Relaxed structures: GaBNP

In GaBNP, every P atom was replaced by As or Sb. Each began in the structure of GaBNP, and the atoms and the lattice relaxed within its symmetry.

GaBNAs (P3m1), held on the lattice of GaBNP, relaxed in PBEsol (VASP):
{"group": "P3m1", "cell": {"a": 3.179, "c": 5.35}, "sites": [["As", "1c", "2/3", "1/3", 0.4026], ["B", "1a", 0, 0, 0.5526], ["Ga", "1c", "2/3", "1/3", 0.963], ["N", "1a", 0, 0, 0.8419]]}
